Relaxed structures: Mn2InB2

In Mn2InB2, a fraction x of the Mn atoms was replaced by V. Every composition used one cell of 10 atoms with 4 of these sites, and the atoms and the lattice relaxed.

V2InB2 (Cmmm), relaxed in PBEsol (GPAW):
{"group": "Cmmm", "cell": {"a": 3.011, "b": 12.141, "c": 3.084}, "sites": [["B", "4i", 0, 0.2144, 0], ["In", "2a", 0, 0, 0], ["V", "4j", 0, 0.3421, 0.5]]}
